Crystal record: Pt10FeNi (P2/m)

This crystal was derived from Pt5Ni (Amm2) by replacing 50% of the Ni by Pd in an ordered pattern, then rearranging the Pd and Ni atoms into a pattern of space group Pm, then replacing Pd by Fe.

r2SCAN: meta-GGA DFT (our DFT code), gave the structure
HSE06: hybrid DFT (our DFT code), relaxed for itself

Computing times, on virtual CPUs of a shared AMD EPYC server
Method | k-points | One run
r2SCAN (our DFT code) | 6×7×5 | 96 s on 4 CPUs
r2SCAN (VASP) | 6×7×5 | not given
r2SCAN+rVV10 (our DFT code) | 6×7×5 | 2.1 min on 2 CPUs
mBEEF (VASP) | 6×7×5 | not given
HSE06 (our DFT code) | 6×7×5 | 2.8 min on 16 CPUs
PBEsol+DMFT (w2dynamics) | 8×6×6 | not given
One run is the wall time to compute the 12-atom cell from scratch, at fixed geometry with those k-points, plus any analysis of its bands, orbitals and charges, which differs between methods. DMFT's k-points and times are for primitive cells, which can have fewer atoms, and one run covers its bands and all the iterations of its loop.

A machine-learned potential finds that this structure, once disturbed, distorts and gains at least 64 meV per atom. r2SCAN tends to overstate a metal's moments. HSE06 tends to make a metal's bands too wide and its moments too large, so a GGA is often nearer to measurement. The density of states is a broadened average over interpolated bands, and can be 20% or more from the value at the Fermi level itself. Bulk Pt10FeNi was computed with parallel spins. At its relaxed geometry under PBEsol, the lower of two antiparallel starts ends about 45 meV per magnetic atom lower, so the moment, gap and stability given are not the ground state's. That test may not hold for r2SCAN, which finds much larger moments.

data_Pt10FeNi
_symmetry_space_group_name_H-M 'P2/m'
_symmetry_Int_Tables_number 10
_cell_length_a 5.423
_cell_length_b 4.704
_cell_length_c 7.213
_cell_angle_alpha 90
_cell_angle_beta 100.87
_cell_angle_gamma 90
loop_
_atom_site_label
_atom_site_fract_x
_atom_site_fract_y
_atom_site_fract_z
Fe1 0 0 0
Ni1 0.5 0 0
Pt1 0.3299 0 0.3146
Pt2 0.1713 0 0.6826
Pt3 0.0834 0.5 0.332
Pt4 0.583 0.5 0.3311
Pt5 0.75 0.5 0.0003

At 0 K, the machine-learned potential PET-OMat-S finds it unstable, with imaginary vibration at the zone centre (down to 35i cm⁻¹).

Formation energy (eV/atom): r2SCAN gives −0.072
Spin moment per atom (μB): r2SCAN gives 0.55, HSE06 gives 0.71
Volume per atom (Å³): r2SCAN gives 15.06
Density of states within 0.4 eV of E_F (states/eV per atom): r2SCAN gives 0.82, HSE06 gives 0.52

It has no band gap in r2SCAN, and the states at the Fermi level are mainly Pt d. It has none in HSE06 either. PBEsol+SOC in the program VASP disagrees on the density of states within 0.4 eV of E_F, giving 1.14 states/eV per atom. Local-orbital PBEsol in the program SIESTA disagrees on the density of states within 0.4 eV of E_F, giving 1.10 states/eV per atom. Dynamical mean-field theory (PBEsol+DMFT in w2dynamics; U = 6.6 eV and J = 0.82 eV on Fe d; U = 8.5 eV and J = 0.93 eV on Ni d) describes the paramagnet at 600 K. Such results depend on U and J. The paramagnet is a metal whose carriers scatter off the localised d electrons of Fe, so no mass enhancement is given. It has unscreened d moments of up to 2.9 μB.